Trigonal Hf3ZrSe8 from first principles

Hf3ZrSe8 was derived from ZrSe2 (R-3m) by replacing 75% of the Zr by Hf in an ordered pattern.

The geometry is from r2SCAN+D3(BJ) (VASP, 450 eV cutoff) under symmetry constraints. Values from the hybrid HSE06+D3(BJ) (VASP) and rev-vdW-DF2 (VASP) follow a separate relaxation.

Computing times, on virtual CPUs of a shared Intel Xeon server
Method | k-points | One run
r2SCAN+D3(BJ) (VASP) | 4×4×4 | 4.8 min on 1 CPU
rev-vdW-DF2 (VASP) | 4×4×4 | 3.9 min on 1 CPU
v2-sregTM (VASP) | 4×4×4 | 3.1 min on 1 CPU
PBE0-1/3 (VASP) | 2×2×2 | 5.5 min on 2 CPUs
HSE06+D3(BJ) (VASP) | 2×2×2 | 2.9 min on 8 CPUs
One run is the wall time to compute the 12-atom cell from scratch, at fixed geometry with those k-points, plus any analysis of its bands, orbitals and charges, which differs between methods. Semilocal runs correct the energies, forces and stresses of HSE06+D3(BJ) (VASP) for a coarse k-mesh, and a single run's time leaves them out.

HSE06+D3(BJ) (VASP): In tests on layered crystals, this functional made a layer's own lattice about 1% too small, and put the layers about 3% too close. The HSE06+D3(BJ) k-mesh is coarse, which can put its gap about 0.05 eV off.

{"space_group": "R-3m (No. 166, hexagonal axes)", "abc_angstrom": [7.515, 7.515, 19.013], "angles": [90, 90, 120], "sites": [["Se", "18h", 0.1682, 0.3364, 0.0819], ["Se", "6c", 0, 0, 0.2518], ["Hf", "9e", 0, 0.5, 0], ["Zr", "3a", 0, 0, 0]]}

Property | Method and value
Band gap (eV) | r2SCAN+D3(BJ) gives 0.65, HSE06+D3(BJ) gives 0.69, rev-vdW-DF2 gives 0.19
Formation energy (eV/atom) | r2SCAN+D3(BJ) gives −1.559, HSE06+D3(BJ) gives −1.530, rev-vdW-DF2 gives −1.340
Volume per atom (Å³) | r2SCAN+D3(BJ) gives 25.83, HSE06+D3(BJ) gives 24.19, rev-vdW-DF2 gives 25.69
Bulk modulus (GPa) | r2SCAN+D3(BJ) gives 34, rev-vdW-DF2 gives 33
Harmonic-mean electron mass (m_e) | r2SCAN+D3(BJ) gives 0.404, HSE06+D3(BJ) gives 0.331

In r2SCAN+D3(BJ) the gap is direct in this ordered cell; the valence edge is mainly Se p; the conduction edge is mainly Hf d and Zr d. PBE0-1/3 typically makes a semiconductor's gap 1.1 eV too wide. The hybrid PBE0-1/3 in the program VASP disagrees on the band gap, giving 2.14 eV.

At 0 K, HSE06+D3(BJ) finds no imaginary vibration at the zone centre.